Relaxed structures: CaSrSn2O6

Hydrostatic pressure was applied to CaSrSn2O6. The atoms and the lattice relaxed at each pressure.

CaSrSn2O6 (P4/mmm), at 1.5 GPa, relaxed in PBEsol:
{"group": "P4/mmm", "cell": {"a": 4.027, "c": 8.052}, "sites": [["Ca", "1c", 0.5, 0.5, 0], ["O", "1a", 0, 0, 0], ["O", "1b", 0, 0, 0.5], ["O", "4i", 0, 0.5, 0.2459], ["Sn", "2g", 0, 0, 0.2483], ["Sr", "1d", 0.5, 0.5, 0.5]]}

CaSrSn2O6 (P4/mmm), at 3 GPa, relaxed in PBEsol:
{"group": "P4/mmm", "cell": {"a": 4.015, "c": 8.028}, "sites": [["Ca", "1c", 0.5, 0.5, 0], ["O", "1a", 0, 0, 0], ["O", "1b", 0, 0, 0.5], ["O", "4i", 0, 0.5, 0.2458], ["Sn", "2g", 0, 0, 0.2483], ["Sr", "1d", 0.5, 0.5, 0.5]]}

CaSrSn2O6 (P4/mmm), at 6 GPa, relaxed in PBEsol:
{"group": "P4/mmm", "cell": {"a": 3.993, "c": 7.984}, "sites": [["Ca", "1c", 0.5, 0.5, 0], ["O", "1a", 0, 0, 0], ["O", "1b", 0, 0, 0.5], ["O", "4i", 0, 0.5, 0.2458], ["Sn", "2g", 0, 0, 0.2483], ["Sr", "1d", 0.5, 0.5, 0.5]]}
